Trigonal Sc4HfAl2 from first principles

The starting structure is a calculated one from the Alexandria database (agm005842598).

r2SCAN: meta-GGA DFT (our DFT code), gave the structure
HSE06: hybrid DFT (our DFT code), at the r2SCAN geometry
PBEsol: plane-wave DFT (our DFT code), relaxed for itself
PET-OMAD-S: machine-learned potential, relaxed for itself

Computing times, on virtual CPUs of a shared AMD EPYC server
Method | k-points | One run
r2SCAN (our DFT code) | 9×9×9 | 68 s on 1 CPU
r2SCAN (GPAW) | 9×9×9 | not given
PBEsol (our DFT code) | 9×9×9 | 43 s on 1 CPU
r2SCAN+SOC (our DFT code) | 9×9×9 | 86 s on 2 CPUs
HSE06 (our DFT code) | 9×9×9 | 36 s on 12 CPUs
PET-OMAD-S | n/a | under 1 s on 1 CPU
One run is the wall time to compute the 7-atom cell from scratch, at fixed geometry with those k-points, plus any analysis of its bands, orbitals and charges, which differs between methods.

HSE06 tends to make a metal's bands too wide and its moments too large, so a GGA is often nearer to measurement. The density of states is a broadened average over interpolated bands, and can be 20% or more from the value at the Fermi level itself.

Formation energy (eV/atom): r2SCAN gives −0.258, PBEsol gives −0.225, PET-OMAD-S gives −0.217
Volume per atom (Å³): r2SCAN gives 21.41, PBEsol gives 20.84, PET-OMAD-S gives 20.38
Bulk modulus (GPa): PBEsol gives 72, PET-OMAD-S gives 73
Density of states at E_F (states/eV per atom): r2SCAN gives 0.95, HSE06 gives 0.66, PBEsol gives 1.13
Shear modulus (GPa): PBEsol gives 37, PET-OMAD-S gives 36
Debye temperature from elasticity (K): PBEsol gives 338, PET-OMAD-S gives 333
Highest phonon at Γ (cm⁻¹): PBEsol gives 312, PET-OMAD-S gives 288

It has no band gap in r2SCAN, and the states at the Fermi level are mainly Sc d. It has none in HSE06 either.

At 0 K, PBEsol finds no imaginary vibration at the zone centre.

{"space_group": "R-3m (No. 166, hexagonal axes)", "abc_angstrom": [4.861, 4.861, 21.97], "angles": [90, 90, 120], "sites": [["Al", "6c", 0, 0, 0.2714], ["Sc", "6c", 0, 0, 0.1347], ["Sc", "6c", 0, 0, 0.4081], ["Hf", "3a", 0, 0, 0]]}